Tetragonal MgSc2O4 from first principles

The starting structure is that of MgLa2O4 (I4/mmm), with La replaced by Sc.

Method
Structure relaxed by PBEsol in the program VASP. Also run on that structure: LAK (VASP). Relaxed separately: the machine-learned potential SevenNet-l3i5.

Computing times, on virtual CPUs of a shared server
Method | k-points | One run
PBEsol (VASP) | 10×10×10 | 3.3 min on 1 CPU
LAK (VASP) | 10×10×10 | 6.2 min on 2 CPUs
SevenNet-l3i5 | n/a | 1 s on 1 CPU
One run is the wall time to compute the 7-atom cell from scratch, at fixed geometry with those k-points, plus any analysis of its bands, orbitals and charges, which differs between methods.

A machine-learned potential finds that this structure, once disturbed, distorts and gains at least 370 meV per atom.

Properties
Property | PBEsol | SevenNet-l3i5 | LAK
Band gap (eV) | 2.46 | n/a | 3.05
Formation energy (eV/atom) | −2.959 | −2.837 | n/a
Volume per atom (Å³) | 10.74 | 11.26 | n/a
Harmonic-mean electron mass (m_e) | 0.799 | n/a | 0.837
Harmonic-mean hole mass (m_e) | 1.05 | n/a | 1.09

In PBEsol the gap is indirect; the valence edge is mainly O p; the conduction edge is mainly Sc d.

Stability
At 0 K, SevenNet-l3i5 finds it unstable, with imaginary vibration at the zone centre (down to 212i cm⁻¹).

Structure
data_MgSc2O4
_symmetry_space_group_name_H-M 'I4/mmm'
_symmetry_Int_Tables_number 139
_cell_length_a 3.73
_cell_length_b 3.73
_cell_length_c 10.812
_cell_angle_alpha 90
_cell_angle_beta 90
_cell_angle_gamma 90
loop_
_atom_site_label
_atom_site_fract_x
_atom_site_fract_y
_atom_site_fract_z
O1 0 0.5 0
O2 0 0 0.1896
Mg1 0 0 0
Sc1 0 0 0.3649

Mg has 6 O at 1.86 to 2.05 Å.